Trigonal Y2Cu6Al from first principles

The starting structure is a calculated one from the Alexandria database (agm005664899).

Method
Our DFT code relaxed the cell in r2SCAN, with our DFT code's soft PAW datasets, plane waves to 500 eV, Gaussian smearing of 0.1 eV. That geometry also served for the hybrid HSE06 (our DFT code). A copy was also relaxed with PBEsol (our DFT code).

Computing times, on virtual CPUs of a shared AMD EPYC server
Method | k-points | One run
r2SCAN (our DFT code) | 7×7×6 | 45 s on 1 CPU
r2SCAN (VASP) | 7×7×6 | not given
PBEsol (our DFT code) | 7×7×6 | 35 s on 1 CPU
r2SCAN+SOC (our DFT code) | 7×7×6 | 64 s on 2 CPUs
HSE06 (our DFT code) | 7×7×6 | 49 s on 8 CPUs
One run is the wall time to compute the 9-atom cell from scratch, at fixed geometry with those k-points, plus any analysis of its bands, orbitals and charges, which differs between methods.

HSE06 tends to make a metal's bands too wide and its moments too large, so a GGA is often nearer to measurement. The density of states is a broadened average over interpolated bands, and can be 20% or more from the value at the Fermi level itself.

Structure
The crystal is trigonal (P-3m1). Its primitive cell in JSON:
{"lattice_angstrom": [[5.3836, 0.0, 0.0], [-2.6918, 4.6623, 0.0], [0.0, 0.0, 5.7033]], "species": ["Al", "Cu", "Cu", "Cu", "Cu", "Cu", "Cu", "Y", "Y"], "fractional": [[0.0, 0.0, 0.0], [0.1778, 0.8222, 0.6592], [0.8222, 0.1778, 0.3408], [0.1778, 0.3556, 0.6592], [0.8222, 0.6444, 0.3408], [0.6444, 0.8222, 0.6592], [0.3556, 0.1778, 0.3408], [0.3333, 0.6667, 0.1554], [0.6667, 0.3333, 0.8446]]}

Properties
Property | Method and value
Formation energy (eV/atom) | r2SCAN gives −0.252, PBEsol gives −0.239
Volume per atom (Å³) | r2SCAN gives 15.91, PBEsol gives 15.56
Bulk modulus (GPa) | PBEsol gives 108
Density of states at E_F (states/eV per atom) | r2SCAN gives 0.46, HSE06 gives 0.39, PBEsol gives 0.50
Shear modulus (GPa) | PBEsol gives 33
Debye temperature from elasticity (K) | PBEsol gives 293

It has no band gap in r2SCAN. It has none in HSE06 either.

Stability
At 0 K, PBEsol finds no imaginary vibration at the zone centre, though the machine-learned potential PET-OMat-S finds a vibration that is very soft or unstable.